Relaxed structures: Cd4Zn3S6Se

In Cd4Zn3S6Se, every Zn atom was replaced by Be, Mg or Hg. Each began in the structure of Cd4Zn3S6Se, and the atoms and the lattice relaxed within its symmetry.

Cd4Zn3S6Se (R3m), relaxed in PBEsol (VASP):
{"group": "R3m", "cell": {"a": 3.987, "c": 69.476}, "sites": [["Cd", "3a", 0, 0, 0.4304], ["Cd", "3a", 0, 0, 0.7137], ["Cd", "3a", 0, 0, 0.8611], ["Cd", "3a", 0, 0, 0.997], ["S", "3a", 0, 0, 0.0331], ["S", "3a", 0, 0, 0.3166], ["S", "3a", 0, 0, 0.4666], ["S", "3a", 0, 0, 0.607], ["S", "3a", 0, 0, 0.7497], ["S", "3a", 0, 0, 0.8972], ["Se", "3a", 0, 0, 0.1779], ["Zn", "3a", 0, 0, 0.1429], ["Zn", "3a", 0, 0, 0.2833], ["Zn", "3a", 0, 0, 0.5736]]}

Cd4Be3S6Se (R3m), relaxed in PBEsol (VASP):
{"group": "R3m", "cell": {"a": 3.811, "c": 68.125}, "sites": [["Be", "3a", 0, 0, 0.1452], ["Be", "3a", 0, 0, 0.281], ["Be", "3a", 0, 0, 0.5751], ["Cd", "3a", 0, 0, 0.4335], ["Cd", "3a", 0, 0, 0.7138], ["Cd", "3a", 0, 0, 0.8632], ["Cd", "3a", 0, 0, 0.9942], ["S", "3a", 0, 0, 0.0304], ["S", "3a", 0, 0, 0.3111], ["S", "3a", 0, 0, 0.4701], ["S", "3a", 0, 0, 0.6054], ["S", "3a", 0, 0, 0.75], ["S", "3a", 0, 0, 0.8996], ["Se", "3a", 0, 0, 0.1773]]}

Cd4Be3S6Se (R3m), relaxed in r2SCAN (VASP):
{"group": "R3m", "cell": {"a": 3.841, "c": 68.692}, "sites": [["Be", "3a", 0, 0, 0.1455], ["Be", "3a", 0, 0, 0.2812], ["Be", "3a", 0, 0, 0.5752], ["Cd", "3a", 0, 0, 0.4334], ["Cd", "3a", 0, 0, 0.7138], ["Cd", "3a", 0, 0, 0.8631], ["Cd", "3a", 0, 0, 0.9942], ["S", "3a", 0, 0, 0.0304], ["S", "3a", 0, 0, 0.3111], ["S", "3a", 0, 0, 0.47], ["S", "3a", 0, 0, 0.6054], ["S", "3a", 0, 0, 0.75], ["S", "3a", 0, 0, 0.8994], ["Se", "3a", 0, 0, 0.1773]]}

Cd4Mg3S6Se (R3m), relaxed in PBEsol (VASP):
{"group": "R3m", "cell": {"a": 4.097, "c": 70.186}, "sites": [["Cd", "3a", 0, 0, 0.0014], ["Cd", "3a", 0, 0, 0.14], ["Cd", "3a", 0, 0, 0.2865], ["Cd", "3a", 0, 0, 0.5714], ["Mg", "3a", 0, 0, 0.4272], ["Mg", "3a", 0, 0, 0.7152], ["Mg", "3a", 0, 0, 0.8585], ["S", "3a", 0, 0, 0.1042], ["S", "3a", 0, 0, 0.2505], ["S", "3a", 0, 0, 0.3923], ["S", "3a", 0, 0, 0.5353], ["S", "3a", 0, 0, 0.6804], ["S", "3a", 0, 0, 0.9654], ["Se", "3a", 0, 0, 0.8219]]}

Cd4Mg3S6Se (R3m), relaxed in r2SCAN (VASP):
{"group": "R3m", "cell": {"a": 4.115, "c": 70.715}, "sites": [["Cd", "3a", 0, 0, 0.4289], ["Cd", "3a", 0, 0, 0.7136], ["Cd", "3a", 0, 0, 0.86], ["Cd", "3a", 0, 0, 0.9984], ["Mg", "3a", 0, 0, 0.1418], ["Mg", "3a", 0, 0, 0.2847], ["Mg", "3a", 0, 0, 0.5729], ["S", "3a", 0, 0, 0.0344], ["S", "3a", 0, 0, 0.3192], ["S", "3a", 0, 0, 0.465], ["S", "3a", 0, 0, 0.6075], ["S", "3a", 0, 0, 0.7496], ["S", "3a", 0, 0, 0.896], ["Se", "3a", 0, 0, 0.1781]]}

Cd4Hg3S6Se (R3m), relaxed in PBEsol (VASP):
{"group": "R3m", "cell": {"a": 4.169, "c": 71.384}, "sites": [["Cd", "3a", 0, 0, 0.1414], ["Cd", "3a", 0, 0, 0.2862], ["Cd", "3a", 0, 0, 0.5729], ["Cd", "3a", 0, 0, 0.9997], ["Hg", "3a", 0, 0, 0.4276], ["Hg", "3a", 0, 0, 0.7134], ["Hg", "3a", 0, 0, 0.859], ["S", "3a", 0, 0, 0.106], ["S", "3a", 0, 0, 0.2508], ["S", "3a", 0, 0, 0.3919], ["S", "3a", 0, 0, 0.5374], ["S", "3a", 0, 0, 0.6776], ["S", "3a", 0, 0, 0.9642], ["Se", "3a", 0, 0, 0.8219]]}
